La4CoBiSb (Amm2)

La4CoBiSb was built from La4CoBi2 (I4/mmm) by relaxing it anew from a structure of space group Cmmm, then replacing 50% of the Bi by Sb in an ordered pattern.

Method
Structure relaxed by PBEsol in a DFT program. Relaxed separately: the hybrid HSE06, the hybrid HISS+SOC and the machine-learned potential SevenNet-0.

Computing times, on virtual CPUs of a shared AMD EPYC server
Method | k-points | One run
PBEsol | 7×7×7 | 95 s on 1 CPU
r2SCAN | 7×7×7 | 1.9 min on 1 CPU
HSE06 | 6×6×6 | 95 s on 6 CPUs
HISS+SOC | 6×6×6 | 6.8 min on 16 CPUs
SevenNet-0 | n/a | under 1 s on 1 CPU
PBEsol+DMFT (w2dynamics) | 8×8×8 | not given
One run is the wall time to compute the 7-atom cell from scratch, at fixed geometry with those k-points, plus any analysis of its bands, orbitals and charges, which differs between methods. DMFT's k-points and times are for primitive cells, which can have fewer atoms, and one run covers its bands and all the iterations of its loop.

The properties listed below are for a state with no moment on Co. HSE06 tends to make a metal's bands too wide and its moments too large, so a GGA is often nearer to measurement. HISS+SOC tends to make a metal's bands too wide and its moments too large, so a GGA is often nearer to measurement. HISS is a doubly range-separated hybrid on PBE, with exact exchange only at middle range. The density of states is a broadened average over interpolated bands, and can be 20% or more from the value at the Fermi level itself.

Structure
The crystal is orthorhombic (Amm2). Its primitive cell in extended XYZ format, in Å:
7
Lattice="2.558 -8.2246 0 2.558 8.2246 0 0 0 4.796" pbc="T T T"
Co 2.558 -0.007 0
La 2.558 -8.196 0
La 2.558 0.03 2.398
La 2.558 -2.923 0
La 2.558 2.889 0
Sb 2.558 -5.747 2.398
Bi 2.558 5.73 2.398

Stability
At 0 K, PBEsol finds no imaginary vibration at the zone centre, though HSE06 finds it unstable, with imaginary vibration at the zone centre (down to 46i cm⁻¹).

Properties
Property | PBEsol | HSE06 | HISS+SOC | SevenNet-0
Formation energy (eV/atom) | −0.680 | −0.694 | n/a | −0.660
Volume per atom (Å³) | 28.83 | 30.11 | 30.19 | 30.37
Bulk modulus (GPa) | 52 | n/a | n/a | 51
Density of states within 0.4 eV of E_F (states/eV per atom) | 0.70 | 0.54 | 0.52 | n/a
Shear modulus (GPa) | 24 | n/a | n/a | 10
Debye temperature from elasticity (K) | 189 | n/a | n/a | 128

It has no band gap in PBEsol. It has none in HSE06 or HISS+SOC either. Dynamical mean-field theory (PBEsol+DMFT in w2dynamics; U = 7.3 eV and J = 0.88 eV on Co d; a static U of 2 eV on Sb p; no 4f states) describes the paramagnet at 600 K. Such results depend on U and J, and some true Mott insulators stay metals. The paramagnet is a Fermi liquid. It has a mass enhancement of 1.0 and no large unscreened d moment.